Relaxed structures: TaW6

Films of TaW6 with (010) faces were cut to different thicknesses. Each has the bulk's composition, and bare surfaces. Indices refer to the conventional cell of the ordered crystal (Fmmm). On the cubic axes of the simpler crystal in which Ta and W aren't told apart, (010) is of the type {110}. The in-plane lattice was held at the bulk's, and all atoms relaxed.

TaW6 (Fmmm), relaxed in r2SCAN:
{"group": "Fmmm", "cell": {"a": 3.182, "b": 4.507, "c": 31.52}, "sites": [["Ta", "4b", 0, 0, 0.5], ["W", "8i", 0, 0, 0.0734], ["W", "8i", 0, 0, 0.2145], ["W", "8i", 0, 0, 0.3562]]}

TaW6 (Fmmm), relaxed in PBEsol:
{"group": "Fmmm", "cell": {"a": 3.167, "b": 4.485, "c": 31.367}, "sites": [["Ta", "4b", 0, 0, 0.5], ["W", "8i", 0, 0, 0.0732], ["W", "8i", 0, 0, 0.2145], ["W", "8i", 0, 0, 0.3563]]}

The (010) surface of TaW6 (Fmmm), 4.5 Å film, relaxed in r2SCAN:
14
Lattice="15.8392 0.0002 0 -0.3196 3.1655 0 0 0 15.2426" pbc="T T F"
Ta 0 0 6.455
W 4.512 0.455 6.616
W 8.935 0.902 6.581
W 13.436 1.357 6.623
W 2.083 1.809 6.623
W 6.585 2.264 6.581
W 11.008 2.71 6.616
W 2.243 0.226 8.62
W 11.168 1.128 8.627
W 4.352 2.038 8.627
W 13.277 2.939 8.62
W 6.744 0.681 8.661
W 8.775 2.485 8.661
Ta -0.16 1.583 8.787

The (010) surface of TaW6 (Fmmm), 4.5 Å film, relaxed in PBEsol:
14
Lattice="15.7631 0 0 -0.3181 3.1508 0 0 0 15.2426" pbc="T T F"
Ta 0 0 6.47
W 4.491 0.453 6.617
W 8.893 0.898 6.585
W 13.367 1.349 6.624
W 2.078 1.801 6.624
W 6.552 2.253 6.585
W 10.954 2.697 6.617
W 2.237 0.226 8.619
W 11.113 1.122 8.626
W 4.332 2.029 8.626
W 13.208 2.925 8.619
W 6.711 0.678 8.658
W 8.734 2.473 8.658
Ta -0.159 1.575 8.773

The (010) surface of TaW6 (Fmmm), 6.7 Å film, relaxed in r2SCAN:
21
Lattice="15.8392 0.0002 0 -0.3196 3.1655 0 0 0 17.4852" pbc="T T F"
Ta 0 0 6.395
W 4.497 0.454 6.568
W 8.964 0.905 6.588
W 13.383 1.351 6.566
W 2.137 1.815 6.566
W 6.556 2.261 6.588
W 11.023 2.712 6.568
W 2.252 0.227 8.743
W 6.716 0.678 8.743
W 11.199 1.131 8.743
Ta -0.16 1.583 8.743
W 4.321 2.035 8.743
W 8.803 2.488 8.743
W 13.268 2.938 8.743
W 4.497 0.454 10.918
W 8.964 0.905 10.897
W 13.383 1.351 10.919
W 2.137 1.815 10.919
W 6.556 2.261 10.897
W 11.023 2.712 10.918
Ta 0 0 11.09

The (010) surface of TaW6 (Fmmm), 6.7 Å film, relaxed in PBEsol:
21
Lattice="15.7631 0 0 -0.3181 3.1508 0 0 0 17.4852" pbc="T T F"
Ta 0 0 6.412
W 4.475 0.452 6.581
W 8.921 0.901 6.597
W 13.324 1.345 6.577
W 2.121 1.806 6.577
W 6.524 2.25 6.597
W 10.97 2.699 6.581
W 2.237 0.226 8.743
W 6.685 0.675 8.743
W 11.147 1.125 8.743
Ta -0.159 1.575 8.743
W 4.298 2.025 8.743
W 8.76 2.476 8.743
W 13.208 2.925 8.743
W 4.475 0.452 10.904
W 8.921 0.901 10.888
W 13.324 1.345 10.908
W 2.121 1.806 10.908
W 6.524 2.25 10.888
W 10.97 2.699 10.904
Ta 0 0 11.074

The (010) surface of TaW6 (Fmmm), 9.0 Å film, relaxed in r2SCAN:
28
Lattice="15.8392 0.0002 0 -0.3196 3.1655 0 0 0 19.7278" pbc="T T F"
Ta 0 0 6.381
W 4.496 0.454 6.569
W 8.958 0.904 6.588
W 13.375 1.35 6.553
W 2.145 1.815 6.553
W 6.561 2.261 6.588
W 11.023 2.712 6.569
W 2.267 0.229 8.721
W 6.719 0.678 8.74
W 11.194 1.13 8.74
Ta -0.16 1.583 8.694
W 4.326 2.036 8.74
W 8.801 2.487 8.74
W 13.253 2.937 8.721
Ta 0 0 11.034
W 4.486 0.453 10.988
W 8.96 0.905 10.988
W 13.413 1.354 11.007
W 2.107 1.812 11.007
W 6.559 2.261 10.988
W 11.034 2.713 10.988
W 6.721 0.679 13.139
W 8.799 2.487 13.139
W 2.304 0.233 13.175
W 11.183 1.129 13.158
W 4.337 2.037 13.158
W 13.215 2.933 13.175
Ta -0.16 1.583 13.347

The (010) surface of TaW6 (Fmmm), 9.0 Å film, relaxed in PBEsol:
28
Lattice="15.7631 0 0 -0.3181 3.1508 0 0 0 19.7278" pbc="T T F"
Ta 0 0 6.409
W 4.476 0.452 6.585
W 8.915 0.9 6.602
W 13.315 1.344 6.571
W 2.13 1.807 6.571
W 6.53 2.251 6.602
W 10.969 2.699 6.585
W 2.255 0.228 8.731
W 6.687 0.675 8.747
W 11.139 1.125 8.748
Ta -0.159 1.575 8.703
W 4.307 2.026 8.748
W 8.758 2.476 8.747
W 13.19 2.923 8.731
Ta 0 0 11.024
W 4.466 0.451 10.98
W 8.917 0.9 10.98
W 13.349 1.348 10.997
W 2.096 1.803 10.997
W 6.528 2.251 10.98
W 10.979 2.7 10.98
W 6.689 0.675 13.126
W 11.128 1.123 13.143
W 4.317 2.027 13.143
W 8.756 2.475 13.126
W 2.289 0.231 13.156
W 13.156 2.92 13.156
Ta -0.159 1.575 13.319

The (010) surface of TaW6 (Fmmm), 11.2 Å film, relaxed in r2SCAN:
35
Lattice="15.8392 0.0002 0 -0.3196 3.1655 0 0 0 21.9704" pbc="T T F"
Ta 0 0 6.37
W 13.363 1.349 6.543
W 2.156 1.817 6.543
W 4.505 0.455 6.563
W 8.959 0.905 6.594
W 6.56 2.261 6.594
W 11.015 2.711 6.563
W 2.273 0.229 8.71
W 6.719 0.678 8.742
W 11.19 1.13 8.737
Ta -0.16 1.583 8.675
W 4.33 2.036 8.737
W 8.8 2.487 8.742
W 13.246 2.936 8.71
Ta 0 0 10.985
W 4.493 0.454 10.985
W 8.959 0.904 10.985
W 13.395 1.352 10.985
W 2.125 1.813 10.985
W 6.561 2.261 10.985
W 11.027 2.712 10.985
W 6.719 0.678 13.228
W 11.19 1.13 13.233
W 4.33 2.036 13.233
W 8.8 2.487 13.228
W 2.273 0.229 13.26
Ta -0.16 1.583 13.296
W 13.246 2.936 13.26
W 4.505 0.455 15.407
W 8.959 0.905 15.376
W 13.363 1.349 15.427
W 2.156 1.817 15.427
W 6.56 2.261 15.376
W 11.015 2.711 15.407
Ta 0 0 15.601

The (010) surface of TaW6 (Fmmm), 11.2 Å film, relaxed in PBEsol:
35
Lattice="15.7631 0 0 -0.3181 3.1508 0 0 0 21.9704" pbc="T T F"
Ta 0 0 6.412
W 4.484 0.453 6.589
W 8.913 0.9 6.611
W 13.305 1.343 6.571
W 2.14 1.807 6.571
W 6.532 2.251 6.611
W 10.961 2.698 6.589
W 2.262 0.228 8.726
W 11.134 1.124 8.748
Ta -0.159 1.575 8.698
W 4.312 2.027 8.748
W 13.183 2.922 8.726
W 6.689 0.675 8.753
W 8.756 2.475 8.753
Ta 0 0 10.985
W 4.474 0.452 10.985
W 8.914 0.9 10.985
W 13.329 1.346 10.985
W 2.116 1.805 10.985
W 6.531 2.251 10.985
W 10.971 2.699 10.985
W 2.262 0.228 13.244
W 6.689 0.675 13.218
W 11.134 1.124 13.222
W 4.312 2.027 13.222
W 8.756 2.475 13.218
W 13.183 2.922 13.244
Ta -0.159 1.575 13.273
W 4.484 0.453 15.381
W 8.913 0.9 15.36
W 13.305 1.343 15.4
W 2.14 1.807 15.4
W 6.532 2.251 15.36
W 10.961 2.698 15.381
Ta 0 0 15.558
